Relaxed structures: In3Ga2N5

In In3Ga2N5, a fraction x of the Ga atoms was replaced by Al. Every composition used one cell of 10 atoms with 2 of these sites, and the atoms and the lattice relaxed.

In3Ga2N5 (Cm), relaxed in vdW-DF-C09 (SIESTA):
{"group": "Cm", "cell": {"a": 11.362, "b": 3.401, "c": 8.37, "beta": 119.57}, "sites": [["Ga", "2a", 0.4028, 0, 0.6103], ["Ga", "2a", 0.4947, 0.5, 0.9878], ["In", "2a", 0.1003, 0.5, 0.3915], ["In", "2a", 0.1988, 0, 0.7989], ["In", "2a", 0.299, 0.5, 0.2071], ["N", "2a", 0.0838, 0.5, 0.1202], ["N", "2a", 0.2133, 0, 0.5508], ["N", "2a", 0.3127, 0.5, 0.9587], ["N", "2a", 0.4044, 0, 0.3769], ["N", "2a", 0.4901, 0.5, 0.7477]]}

In3AlGaN5 (Cm), relaxed in PBEsol (VASP):
{"group": "Cm", "cell": {"a": 11.215, "b": 3.353, "c": 8.255, "beta": 119.64}, "sites": [["Al", "2a", 0.4955, 0.5, 0.9892], ["Ga", "2a", 0.4035, 0, 0.6125], ["In", "2a", 0.0989, 0.5, 0.3889], ["In", "2a", 0.2, 0, 0.8002], ["In", "2a", 0.2973, 0.5, 0.2048], ["N", "2a", 0.0795, 0.5, 0.113], ["N", "2a", 0.2128, 0, 0.5499], ["N", "2a", 0.3178, 0.5, 0.96], ["N", "2a", 0.4034, 0, 0.3771], ["N", "2a", 0.4913, 0.5, 0.7544]]}

In3AlGaN5 (Cm), relaxed in vdW-DF-C09 (SIESTA):
{"group": "Cm", "cell": {"a": 11.299, "b": 3.376, "c": 8.316, "beta": 119.67}, "sites": [["Al", "2a", 0.4956, 0.5, 0.9892], ["Ga", "2a", 0.404, 0, 0.6135], ["In", "2a", 0.0987, 0.5, 0.3878], ["In", "2a", 0.1998, 0, 0.8002], ["In", "2a", 0.297, 0.5, 0.2049], ["N", "2a", 0.079, 0.5, 0.1118], ["N", "2a", 0.2127, 0, 0.5496], ["N", "2a", 0.3181, 0.5, 0.9603], ["N", "2a", 0.4035, 0, 0.3775], ["N", "2a", 0.4915, 0.5, 0.7551]]}

In3Al2N5 (Cm), relaxed in vdW-DF-C09 (SIESTA):
{"group": "Cm", "cell": {"a": 11.244, "b": 3.352, "c": 8.267, "beta": 119.84}, "sites": [["Al", "2a", 0.0054, 0, 0.0138], ["Al", "2a", 0.0963, 0.5, 0.3869], ["In", "2a", 0.2011, 0, 0.7918], ["In", "2a", 0.3028, 0.5, 0.202], ["In", "2a", 0.4, 0, 0.611], ["N", "2a", 0.0144, 0, 0.253], ["N", "2a", 0.0939, 0.5, 0.615], ["N", "2a", 0.1828, 0, 0.0391], ["N", "2a", 0.2825, 0.5, 0.4486], ["N", "2a", 0.4208, 0, 0.8889]]}
